Computed properties of In3GaS4 (Cm)

In3GaS4 was built from In3GaSe4 (Cm; itself made from InSe by substitution) by replacing Se by S.

We optimised the atoms and lattice with plane-wave PBE+D3(BJ) in VASP, keeping the symmetry. We then ran the hybrid HSE06@PBE (GPAW) on the result. For comparison we relaxed it with the machine-learned potential PET-OMAD-S+D3(BJ).

Computing times, on virtual CPUs of a shared server
Method | k-points | One run
PBE+D3(BJ) (VASP) | 6×4×6 | not given
HSE06@PBE (GPAW) | 4×2×4 | 6 min on 2 CPUs
PET-OMAD-S+D3(BJ) | n/a | under 1 s on 1 CPU
One run is the wall time to compute the 8-atom cell from scratch, at fixed geometry with those k-points, plus any analysis of its bands, orbitals and charges, which differs between methods.

The formation energy's elemental references include the S8 molecule.

The crystal is monoclinic (Cm). Its primitive cell in extended XYZ format, in Å:
8
Lattice="0 3.7969 0 -0.8905 0 6.5404 8.0465 -1.8984 -0.0217" pbc="T T T"
Ga -0.367 1.898 3.251
S 0.496 0 4.413
S 3.647 1.898 3.779
S 1.029 1.898 1.366
S 3.991 0 0.576
In 4.427 1.898 6.155
In 0.015 0 0.033
In 5.051 0 2.882

Band gap (eV): PBE+D3(BJ) gives 0.84, HSE06@PBE gives 1.56
Formation energy (eV/atom): PBE+D3(BJ) gives −0.604, PET-OMAD-S+D3(BJ) gives −0.610
Volume per atom (Å³): PBE+D3(BJ) gives 24.97, PET-OMAD-S+D3(BJ) gives 23.44
Bulk modulus (GPa): PET-OMAD-S+D3(BJ) gives 38
Harmonic-mean electron mass (m_e): PBE+D3(BJ) gives 0.156
Harmonic-mean hole mass (m_e): PBE+D3(BJ) gives 0.28

In PBE+D3(BJ) the gap is direct; the valence edge is mainly S p; the conduction edge is mainly In s, S s and Ga s.

At 0 K, PET-OMAD-S+D3(BJ) finds no imaginary vibration in a supercell of 32 atoms.